Relaxed structures: ZnFePO5

One point defect at a time was put into ZnFePO5: Fe vacancy (site 2 of 2); Fe-on-Zn antisite. The perfect cell has 32 atoms. Its lattice was held, and the atoms relaxed.

ZnFePO5 (P-1), spin-polarized, relaxed in r2SCAN+rVV10:
{"group": "P-1", "cell": {"a": 5.43, "b": 5.431, "c": 6.977, "alpha": 107.99, "beta": 107.99, "gamma": 95.53}, "sites": [["Fe", "1e", 0.5, 0.5, 0], ["Fe", "1h", 0.5, 0.5, 0.5], ["O", "2i", 0.1672, 0.1961, 0.3556], ["O", "2i", 0.1953, 0.1681, 0.8554], ["O", "2i", 0.2269, 0.7323, 0.9206], ["O", "2i", 0.2696, 0.7748, 0.5804], ["O", "2i", 0.4193, 0.5808, 0.2501], ["P", "2i", 0.1402, 0.8608, 0.7502], ["Zn", "2i", 0.1895, 0.8123, 0.2501]]}

A neutral Fe vacancy (site 2 of 2) in ZnFePO5 (P-1), 32-atom cell, spin-polarized, relaxed in r2SCAN:
{"group": "P-1", "cell": {"a": 7.352, "b": 7.418, "c": 7.419, "alpha": 65.68, "beta": 86.51, "gamma": 86.52}, "sites": [["Fe", "1a", 0, 0, 0], ["Fe", "2i", 0.2453, 0.7634, 0.7418], ["O", "2i", 0.0058, 0.7812, 0.6439], ["O", "2i", 0.0346, 0.828, 0.2836], ["O", "2i", 0.1362, 0.8064, 0.96], ["O", "2i", 0.1856, 0.4178, 0.4659], ["O", "2i", 0.2329, 0.1381, 0.9836], ["O", "2i", 0.2577, 0.0621, 0.5894], ["O", "2i", 0.2998, 0.4801, 0.9722], ["O", "2i", 0.3571, 0.7211, 0.5602], ["O", "2i", 0.4844, 0.1678, 0.1802], ["O", "2i", 0.4859, 0.6991, 0.1914], ["P", "2i", 0.095, 0.2204, 0.5308], ["P", "2i", 0.3759, 0.2739, 0.9874], ["Zn", "2i", 0.2334, 0.603, 0.2037], ["Zn", "2i", 0.4938, 0.1267, 0.6679]]}

A neutral Fe vacancy (site 2 of 2) in ZnFePO5 (P-1), 32-atom cell, spin-polarized, relaxed in PBEsol:
{"group": "P-1", "cell": {"a": 7.335, "b": 7.362, "c": 7.362, "alpha": 66.62, "beta": 85.95, "gamma": 85.96}, "sites": [["Fe", "1a", 0, 0, 0], ["Fe", "2i", 0.2438, 0.7618, 0.7421], ["O", "2i", 0.0057, 0.7846, 0.645], ["O", "2i", 0.0359, 0.8251, 0.2824], ["O", "2i", 0.1366, 0.8092, 0.9566], ["O", "2i", 0.1847, 0.4193, 0.4635], ["O", "2i", 0.2322, 0.1366, 0.9862], ["O", "2i", 0.2598, 0.0612, 0.5882], ["O", "2i", 0.2989, 0.4827, 0.9743], ["O", "2i", 0.356, 0.7182, 0.5577], ["O", "2i", 0.4838, 0.1691, 0.1842], ["O", "2i", 0.4845, 0.7015, 0.1905], ["P", "2i", 0.0951, 0.2204, 0.5304], ["P", "2i", 0.3759, 0.2731, 0.9902], ["Zn", "2i", 0.2337, 0.6044, 0.2027], ["Zn", "2i", 0.4955, 0.124, 0.6661]]}

A neutral Fe vacancy (site 2 of 2) in ZnFePO5 (P-1), 32-atom cell, spin-polarized, relaxed in r2SCAN+rVV10:
{"group": "P-1", "cell": {"a": 7.301, "b": 7.4, "c": 7.401, "alpha": 65.82, "beta": 86.55, "gamma": 86.56}, "sites": [["Fe", "1a", 0, 0, 0], ["Fe", "2i", 0.2457, 0.7616, 0.7432], ["O", "2i", 0.0041, 0.7801, 0.6465], ["O", "2i", 0.0374, 0.8289, 0.2849], ["O", "2i", 0.1357, 0.8055, 0.9609], ["O", "2i", 0.1867, 0.417, 0.469], ["O", "2i", 0.2327, 0.1377, 0.9809], ["O", "2i", 0.2581, 0.0607, 0.5897], ["O", "2i", 0.2983, 0.4802, 0.972], ["O", "2i", 0.3573, 0.7182, 0.5613], ["O", "2i", 0.4835, 0.1682, 0.1804], ["O", "2i", 0.4849, 0.6986, 0.192], ["P", "2i", 0.0951, 0.2199, 0.5308], ["P", "2i", 0.3758, 0.2743, 0.9865], ["Zn", "2i", 0.2303, 0.6036, 0.2068], ["Zn", "2i", 0.4954, 0.1265, 0.6672]]}

A neutral Fe-on-Zn antisite in ZnFePO5 (P-1), 32-atom cell, spin-polarized, relaxed in r2SCAN:
32
Lattice="7.3514 -0.0005 0.0623 -0.3984 -4.023 -6.22 -0.3989 4.0234 -6.2203" pbc="T T T"
O 0.248 0.041 -11.921
Fe 2.134 -0.013 -11.003
O 3.977 -0.017 -10.069
O 1.313 0.684 -9.456
P 4.839 1.127 -9.473
Zn 5.326 -1.502 -9.436
O 5.92 0.299 -8.727
O 0.307 -2.001 -8.619
O 4.002 2.007 -8.512
Fe 0.489 -0.005 -7.931
O 4.361 -2.044 -7.198
O 0.727 1.976 -7.153
O 2.407 -0.362 -7.115
Fe 2.899 1.544 -6.545
Zn 6.671 -2.524 -6.367
O -0.364 -0.668 -6.398
O 3.323 3.366 -6.357
P 3.489 -1.136 -6.311
P -0.18 2.9 -6.304
O 4.297 0.056 -5.736
O 2.839 -1.972 -5.193
O 6.485 2.06 -5.148
Fe 6.153 0.012 -4.805
O 5.856 -2.029 -4.36
O 2.215 1.975 -4.426
O 0.688 -0.003 -3.936
Zn 1.937 -1.486 -3.363
P 1.558 1.132 -3.32
O 5.375 0.667 -3.22
O 2.616 0.277 -2.557
Fe 4.547 -0.004 -1.713
O 6.52 -0.333 -0.852

A neutral Fe-on-Zn antisite in ZnFePO5 (P-1), 32-atom cell, spin-polarized, relaxed in PBEsol:
32
Lattice="7.334 -0.0002 0.1032 -0.4329 -4.0426 -6.137 -0.4331 4.0432 -6.1374" pbc="T T T"
O 0.201 0.073 -11.76
Fe 2.073 -0.005 -10.848
O 3.898 -0.046 -9.916
O 1.253 0.679 -9.322
P 4.758 1.117 -9.331
Zn 5.254 -1.512 -9.213
O 5.855 0.304 -8.576
O 0.227 -2.026 -8.472
O 3.905 1.995 -8.358
Fe 0.447 -0.002 -7.818
O 4.351 -2.019 -7.105
O 0.737 2.004 -7.064
O 2.363 -0.345 -7.011
Fe 2.842 1.552 -6.443
Zn 6.604 -2.531 -6.269
O -0.406 -0.656 -6.321
P 3.463 -1.115 -6.211
P -0.19 2.932 -6.21
O 3.274 3.347 -6.237
O 4.25 0.115 -5.644
O 2.831 -1.972 -5.09
O 6.473 2.075 -5.007
Fe 6.114 0.033 -4.712
O 2.163 1.963 -4.381
O 5.79 -2.037 -4.304
O 0.643 -0.038 -3.866
Zn 1.918 -1.5 -3.27
P 1.514 1.114 -3.262
O 5.339 0.661 -3.15
O 2.586 0.265 -2.494
Fe 4.531 -0.037 -1.682
O 6.506 -0.34 -0.804

A neutral Fe-on-Zn antisite in ZnFePO5 (P-1), 32-atom cell, spin-polarized, relaxed in r2SCAN+rVV10:
32
Lattice="7.3008 -0.0008 0.0597 -0.3934 -4.0205 -6.2003 -0.3943 4.0211 -6.2007" pbc="T T T"
O 0.246 0.052 -11.893
Fe 2.123 -0.015 -10.97
O 3.96 -0.033 -10.043
Zn 5.344 -1.499 -9.392
O 1.299 0.683 -9.432
P 4.794 1.127 -9.443
O 5.87 0.326 -8.665
O 0.252 -1.988 -8.623
O 3.927 2.01 -8.508
Fe 0.493 -0.004 -7.901
O 4.383 -2.052 -7.149
O 2.411 -0.388 -7.126
O 0.753 1.976 -7.134
Fe 2.884 1.535 -6.529
O -0.346 -0.672 -6.371
Zn 6.586 -2.523 -6.345
P 3.479 -1.142 -6.291
P -0.17 2.899 -6.296
O 3.314 3.358 -6.335
O 4.267 0.064 -5.716
O 2.824 -1.971 -5.173
O 6.45 2.058 -5.14
Fe 6.117 0.014 -4.79
O 2.198 1.97 -4.417
O 5.812 -2.027 -4.347
O 0.686 -0.016 -3.923
Zn 1.944 -1.485 -3.327
P 1.533 1.136 -3.31
O 5.327 0.675 -3.218
O 2.581 0.306 -2.511
Fe 4.514 -0.003 -1.713
O 6.478 -0.354 -0.884
